Crystal record: Nb2Ni3RhAl6 (I4mm)

This crystal was built from NbNi2Al3 (P4/mmm) by replacing 25% of the Ni by Rh in an ordered pattern.

Method
The DFT code relaxed the cell in r2SCAN, with the DFT code's soft PAW datasets, plane waves to 500 eV, Gaussian smearing of 0.1 eV. A copy was also relaxed with PBEsol and the machine-learned potential PET-OMat-S.

Computing times, on virtual CPUs of a shared AMD EPYC server
Method | k-points | One run
r2SCAN | 8×8×8 | 1.7 min on 1 CPU
PBEsol | 8×8×8 | 85 s on 1 CPU
PET-OMat-S | n/a | under 1 s on 1 CPU
One run is the wall time to compute the 12-atom cell from scratch, at fixed geometry with those k-points, plus any analysis of its bands, orbitals and charges, which differs between methods.

The properties listed below are for a state with no moment on Ni. The density of states is a broadened average over interpolated bands, and can be 20% or more from the value at the Fermi level itself.

Structure
data_Nb2Ni3RhAl6
_symmetry_space_group_name_H-M 'I4mm'
_symmetry_Int_Tables_number 107
_cell_length_a 4.089
_cell_length_b 4.089
_cell_length_c 19.57
_cell_angle_alpha 90
_cell_angle_beta 90
_cell_angle_gamma 90
loop_
_atom_site_label
_atom_site_fract_x
_atom_site_fract_y
_atom_site_fract_z
Al1 0 0.5 0.2525
Al2 0 0.5 0.1009
Al3 0 0.5 0.3963
Rh1 0 0 0.1754
Ni1 0 0 0.6762
Ni2 0 0 0.3249
Ni3 0 0 0.8254
Nb1 0 0 0.0001
Nb2 0 0 0.4986

Stability
At 0 K, r2SCAN finds no imaginary vibration at the zone centre. Its r2SCAN energy of mixing from NbNi2Al3 and NbRh2Al3 in the P4/mmm structure is +17 meV/atom.

Properties
Formation energy (eV/atom): r2SCAN gives −0.648, PBEsol gives −0.610, PET-OMat-S gives −0.607
Volume per atom (Å³): r2SCAN gives 13.63, PBEsol gives 13.52, PET-OMat-S gives 13.90
Bulk modulus (GPa): PBEsol gives 170, PET-OMat-S gives 158
Density of states within 0.4 eV of E_F (states/eV per atom): r2SCAN gives 0.46, PBEsol gives 0.48
Shear modulus (GPa): PBEsol gives 72, PET-OMat-S gives 75

It has no band gap in r2SCAN, and the states at the Fermi level are mainly Ni d, Nb d and Al p.